Relaxed structures: Ba2TiVO6

A uniaxial stress strained Ba2TiVO6 along [001]. Positive strain is tensile. The atoms and the rest of the lattice relaxed, so that the only stress is the imposed one.

Ba2TiVO6 (P4/mmm), spin-polarized, unstable to distortion according to a learned potential, relaxed in PBEsol (VASP):
{"group": "P4/mmm", "cell": {"a": 3.933, "c": 7.892}, "sites": [["Ba", "2g", 0, 0, 0.2481], ["O", "2e", 0, 0.5, 0.5], ["O", "2f", 0, 0.5, 0], ["O", "2h", 0.5, 0.5, 0.2455], ["Ti", "1d", 0.5, 0.5, 0.5], ["V", "1c", 0.5, 0.5, 0]]}

Ba2TiVO6 (P4/mmm), +1% uniaxial strain along [001], spin-polarized, relaxed in r2SCAN (VASP):
{"group": "P4/mmm", "cell": {"a": 3.948, "c": 8.05}, "sites": [["Ba", "2g", 0, 0, 0.2486], ["O", "2e", 0, 0.5, 0.5], ["O", "2f", 0, 0.5, 0], ["O", "2h", 0.5, 0.5, 0.2476], ["Ti", "1d", 0.5, 0.5, 0.5], ["V", "1c", 0.5, 0.5, 0]]}

Ba2TiVO6 (P4/mmm), +1% uniaxial strain along [001], spin-polarized, relaxed in PBEsol (VASP):
{"group": "P4/mmm", "cell": {"a": 3.922, "c": 7.969}, "sites": [["Ba", "2g", 0, 0, 0.2482], ["O", "2e", 0, 0.5, 0.5], ["O", "2f", 0, 0.5, 0], ["O", "2h", 0.5, 0.5, 0.2457], ["Ti", "1d", 0.5, 0.5, 0.5], ["V", "1c", 0.5, 0.5, 0]]}

Ba2TiVO6 (P4/mmm), +2% uniaxial strain along [001], spin-polarized, relaxed in r2SCAN (VASP):
{"group": "P4/mmm", "cell": {"a": 3.937, "c": 8.129}, "sites": [["Ba", "2g", 0, 0, 0.2488], ["O", "2e", 0, 0.5, 0.5], ["O", "2f", 0, 0.5, 0], ["O", "2h", 0.5, 0.5, 0.248], ["Ti", "1d", 0.5, 0.5, 0.5], ["V", "1c", 0.5, 0.5, 0]]}

Ba2TiVO6 (P4/mmm), +2% uniaxial strain along [001], spin-polarized, relaxed in PBEsol (VASP):
{"group": "P4/mmm", "cell": {"a": 3.912, "c": 8.048}, "sites": [["Ba", "2g", 0, 0, 0.2484], ["O", "2e", 0, 0.5, 0.5], ["O", "2f", 0, 0.5, 0], ["O", "2h", 0.5, 0.5, 0.2461], ["Ti", "1d", 0.5, 0.5, 0.5], ["V", "1c", 0.5, 0.5, 0]]}

Ba2TiVO6 (P4/mmm), +3% uniaxial strain along [001], spin-polarized, relaxed in r2SCAN (VASP):
{"group": "P4/mmm", "cell": {"a": 3.928, "c": 8.209}, "sites": [["Ba", "2g", 0, 0, 0.2491], ["O", "2e", 0, 0.5, 0.5], ["O", "2f", 0, 0.5, 0], ["O", "2h", 0.5, 0.5, 0.2483], ["Ti", "1d", 0.5, 0.5, 0.5], ["V", "1c", 0.5, 0.5, 0]]}

Ba2TiVO6 (P4/mmm), +3% uniaxial strain along [001], spin-polarized, relaxed in PBEsol (VASP):
{"group": "P4/mmm", "cell": {"a": 3.903, "c": 8.127}, "sites": [["Ba", "2g", 0, 0, 0.2485], ["O", "2e", 0, 0.5, 0.5], ["O", "2f", 0, 0.5, 0], ["O", "2h", 0.5, 0.5, 0.2464], ["Ti", "1d", 0.5, 0.5, 0.5], ["V", "1c", 0.5, 0.5, 0]]}

Ba2TiVO6 (P4/mmm), +3% uniaxial strain along [001], other dimensions held, spin-polarized, relaxed in r2SCAN (VASP):
{"group": "P4/mmm", "cell": {"a": 3.959, "c": 8.209}, "sites": [["Ba", "2g", 0, 0, 0.2489], ["O", "2e", 0, 0.5, 0.5], ["O", "2f", 0, 0.5, 0], ["O", "2h", 0.5, 0.5, 0.2481], ["Ti", "1d", 0.5, 0.5, 0.5], ["V", "1c", 0.5, 0.5, 0]]}

Ba2TiVO6 (P4/mmm), +3% uniaxial strain along [001], other dimensions held, spin-polarized, relaxed in PBEsol (VASP):
{"group": "P4/mmm", "cell": {"a": 3.933, "c": 8.127}, "sites": [["Ba", "2g", 0, 0, 0.2484], ["O", "2e", 0, 0.5, 0.5], ["O", "2f", 0, 0.5, 0], ["O", "2h", 0.5, 0.5, 0.2463], ["Ti", "1d", 0.5, 0.5, 0.5], ["V", "1c", 0.5, 0.5, 0]]}
